Relaxed structures: TaPd3

In TaPd3, one Pd atom in 27 (site 2 of 2) was replaced by Ag, Pt or Au. All runs used one cell of 36 atoms, in which the atoms and the lattice relaxed.

Ag substituting for Pd (site 2 of 2) in TaPd3 (I4/mmm), 1 in 27, relaxed in r2SCAN:
{"group": "I-4m2", "cell": {"a": 11.668, "c": 8.058}, "sites": [["Ag", "2b", 0, 0, 0.5], ["Pd", "2a", 0, 0, 0], ["Pd", "2d", 0, 0.5, 0.75], ["Pd", "8g", 0.1662, 0.1662, 0.5], ["Pd", "8g", 0.1672, 0.1672, 0], ["Pd", "8h", 0.1667, 0.3333, 0.25], ["Pd", "8i", 0, 0.1653, 0.7512], ["Pd", "8i", 0, 0.3329, 0.5005], ["Pd", "8i", 0, 0.3337, 0.9996], ["Ta", "2c", 0, 0.5, 0.25], ["Ta", "8h", 0.1665, 0.3335, 0.75], ["Ta", "8i", 0, 0.1704, 0.2439]]}

Ag substituting for Pd (site 2 of 2) in TaPd3 (I4/mmm), 1 in 27, relaxed in PBEsol:
{"group": "I-4m2", "cell": {"a": 11.611, "c": 8.003}, "sites": [["Ag", "2c", 0, 0.5, 0.25], ["Pd", "2b", 0, 0, 0.5], ["Pd", "2d", 0, 0.5, 0.75], ["Pd", "8g", 0.1667, 0.1667, 0], ["Pd", "8h", 0.1663, 0.3337, 0.25], ["Pd", "8h", 0.1672, 0.3328, 0.75], ["Pd", "8i", 0, 0.1663, 0.7496], ["Pd", "8i", 0, 0.1671, 0.2504], ["Pd", "8i", 0, 0.3345, 0.5013], ["Ta", "2a", 0, 0, 0], ["Ta", "8g", 0.1665, 0.1665, 0.5], ["Ta", "8i", 0, 0.3299, 0.9944]]}

Ag substituting for Pd (site 2 of 2) in TaPd3 (I4/mmm), 1 in 27, relaxed in HSE06:
{"group": "I-4m2", "cell": {"a": 11.642, "c": 8.056}, "sites": [["Ag", "2b", 0, 0, 0.5], ["Pd", "2a", 0, 0, 0], ["Pd", "2d", 0, 0.5, 0.75], ["Pd", "8g", 0.1662, 0.1662, 0.5], ["Pd", "8g", 0.1672, 0.1672, 0], ["Pd", "8h", 0.1667, 0.3333, 0.25], ["Pd", "8i", 0, 0.1652, 0.7513], ["Pd", "8i", 0, 0.3329, 0.5005], ["Pd", "8i", 0, 0.3338, 0.9996], ["Ta", "2c", 0, 0.5, 0.25], ["Ta", "8h", 0.1664, 0.3336, 0.75], ["Ta", "8i", 0, 0.1707, 0.2434]]}

Ag substituting for Pd (site 2 of 2) in TaPd3 (I4/mmm), 1 in 27, relaxed in HSEsol:
{"group": "I-4m2", "cell": {"a": 11.547, "c": 7.986}, "sites": [["Ag", "2b", 0, 0, 0.5], ["Pd", "2a", 0, 0, 0], ["Pd", "2d", 0, 0.5, 0.75], ["Pd", "8g", 0.1662, 0.1662, 0.5], ["Pd", "8g", 0.1672, 0.1672, 0], ["Pd", "8h", 0.1667, 0.3333, 0.25], ["Pd", "8i", 0, 0.1653, 0.7513], ["Pd", "8i", 0, 0.3329, 0.5005], ["Pd", "8i", 0, 0.3337, 0.9996], ["Ta", "2c", 0, 0.5, 0.25], ["Ta", "8h", 0.1665, 0.3335, 0.75], ["Ta", "8i", 0, 0.1705, 0.2437]]}

Pt substituting for Pd (site 2 of 2) in TaPd3 (I4/mmm), 1 in 27, relaxed in r2SCAN:
{"group": "I-4m2", "cell": {"a": 11.693, "c": 8.002}, "sites": [["Pd", "2a", 0, 0, 0], ["Pd", "2d", 0, 0.5, 0.75], ["Pd", "8g", 0.1666, 0.1666, 0], ["Pd", "8g", 0.1672, 0.1672, 0.5], ["Pd", "8h", 0.1666, 0.3334, 0.25], ["Pd", "8i", 0, 0.1681, 0.75], ["Pd", "8i", 0, 0.3332, 0.9999], ["Pd", "8i", 0, 0.3339, 0.4994], ["Pt", "2b", 0, 0, 0.5], ["Ta", "2c", 0, 0.5, 0.25], ["Ta", "8h", 0.1666, 0.3334, 0.75], ["Ta", "8i", 0, 0.1658, 0.2513]]}

Pt substituting for Pd (site 2 of 2) in TaPd3 (I4/mmm), 1 in 27, relaxed in PBEsol:
{"group": "I-4m2", "cell": {"a": 11.633, "c": 7.953}, "sites": [["Pd", "2b", 0, 0, 0.5], ["Pd", "2d", 0, 0.5, 0.75], ["Pd", "8g", 0.1666, 0.1666, 0], ["Pd", "8h", 0.1667, 0.3333, 0.75], ["Pd", "8h", 0.1671, 0.3329, 0.25], ["Pd", "8i", 0, 0.1662, 0.2496], ["Pd", "8i", 0, 0.1667, 0.7498], ["Pd", "8i", 0, 0.3322, 0.5001], ["Pt", "2c", 0, 0.5, 0.25], ["Ta", "2a", 0, 0, 0], ["Ta", "8g", 0.1666, 0.1666, 0.5], ["Ta", "8i", 0, 0.3339, 0.0009]]}

Pt substituting for Pd (site 2 of 2) in TaPd3 (I4/mmm), 1 in 27, relaxed in HSE06:
{"group": "I-4m2", "cell": {"a": 11.665, "c": 7.997}, "sites": [["Pd", "2b", 0, 0, 0.5], ["Pd", "2d", 0, 0.5, 0.75], ["Pd", "8g", 0.1666, 0.1666, 0], ["Pd", "8h", 0.1666, 0.3334, 0.75], ["Pd", "8h", 0.1671, 0.3328, 0.25], ["Pd", "8i", 0, 0.1661, 0.2495], ["Pd", "8i", 0, 0.1668, 0.7498], ["Pd", "8i", 0, 0.332, 0.4998], ["Pt", "2c", 0, 0.5, 0.25], ["Ta", "2a", 0, 0, 0], ["Ta", "8g", 0.1666, 0.1666, 0.5], ["Ta", "8i", 0, 0.3342, 0.0012]]}

Pt substituting for Pd (site 2 of 2) in TaPd3 (I4/mmm), 1 in 27, relaxed in HSEsol:
{"group": "I-4m2", "cell": {"a": 11.57, "c": 7.931}, "sites": [["Pd", "2a", 0, 0, 0], ["Pd", "2d", 0, 0.5, 0.75], ["Pd", "8g", 0.1667, 0.1667, 0], ["Pd", "8g", 0.1672, 0.1672, 0.5], ["Pd", "8h", 0.1666, 0.3334, 0.25], ["Pd", "8i", 0, 0.168, 0.7499], ["Pd", "8i", 0, 0.3333, 0.9998], ["Pd", "8i", 0, 0.3339, 0.4995], ["Pt", "2b", 0, 0, 0.5], ["Ta", "2c", 0, 0.5, 0.25], ["Ta", "8h", 0.1666, 0.3334, 0.75], ["Ta", "8i", 0, 0.166, 0.251]]}

Au substituting for Pd (site 2 of 2) in TaPd3 (I4/mmm), 1 in 27, relaxed in r2SCAN:
{"group": "I-4m2", "cell": {"a": 11.679, "c": 8.047}, "sites": [["Au", "2b", 0, 0, 0.5], ["Pd", "2a", 0, 0, 0], ["Pd", "2d", 0, 0.5, 0.75], ["Pd", "8g", 0.1669, 0.1669, 0.5], ["Pd", "8g", 0.1671, 0.1671, 0], ["Pd", "8h", 0.1667, 0.3333, 0.25], ["Pd", "8i", 0, 0.1669, 0.7513], ["Pd", "8i", 0, 0.3334, 0.5], ["Pd", "8i", 0, 0.3336, 0.9997], ["Ta", "2c", 0, 0.5, 0.25], ["Ta", "8h", 0.1665, 0.3335, 0.75], ["Ta", "8i", 0, 0.1693, 0.2454]]}

Au substituting for Pd (site 2 of 2) in TaPd3 (I4/mmm), 1 in 27, relaxed in PBEsol:
{"group": "I-4m2", "cell": {"a": 11.621, "c": 7.994}, "sites": [["Au", "2b", 0, 0, 0.5], ["Pd", "2a", 0, 0, 0], ["Pd", "2d", 0, 0.5, 0.75], ["Pd", "8g", 0.1668, 0.1668, 0.5], ["Pd", "8g", 0.1671, 0.1671, 0], ["Pd", "8h", 0.1667, 0.3333, 0.25], ["Pd", "8i", 0, 0.1669, 0.7515], ["Pd", "8i", 0, 0.3334, 0.5], ["Pd", "8i", 0, 0.3336, 0.9997], ["Ta", "2c", 0, 0.5, 0.25], ["Ta", "8h", 0.1665, 0.3335, 0.75], ["Ta", "8i", 0, 0.1693, 0.2455]]}

Au substituting for Pd (site 2 of 2) in TaPd3 (I4/mmm), 1 in 27, relaxed in HSE06:
{"group": "I-4m2", "cell": {"a": 11.652, "c": 8.043}, "sites": [["Au", "2b", 0, 0, 0.5], ["Pd", "2a", 0, 0, 0], ["Pd", "2d", 0, 0.5, 0.75], ["Pd", "8g", 0.1668, 0.1668, 0.5], ["Pd", "8g", 0.1671, 0.1671, 0], ["Pd", "8h", 0.1667, 0.3333, 0.25], ["Pd", "8i", 0, 0.1668, 0.7512], ["Pd", "8i", 0, 0.3334, 0.5], ["Pd", "8i", 0, 0.3335, 0.9996], ["Ta", "2c", 0, 0.5, 0.25], ["Ta", "8h", 0.1665, 0.3335, 0.75], ["Ta", "8i", 0, 0.1696, 0.2449]]}

Au substituting for Pd (site 2 of 2) in TaPd3 (I4/mmm), 1 in 27, relaxed in HSEsol:
{"group": "I-4m2", "cell": {"a": 11.557, "c": 7.974}, "sites": [["Au", "2c", 0, 0.5, 0.25], ["Pd", "2b", 0, 0, 0.5], ["Pd", "2d", 0, 0.5, 0.75], ["Pd", "8g", 0.1667, 0.1667, 0], ["Pd", "8h", 0.1668, 0.3332, 0.25], ["Pd", "8h", 0.1671, 0.3329, 0.75], ["Pd", "8i", 0, 0.1664, 0.7496], ["Pd", "8i", 0, 0.1666, 0.25], ["Pd", "8i", 0, 0.3332, 0.5013], ["Ta", "2a", 0, 0, 0], ["Ta", "8g", 0.1665, 0.1665, 0.5], ["Ta", "8i", 0, 0.3305, 0.995]]}
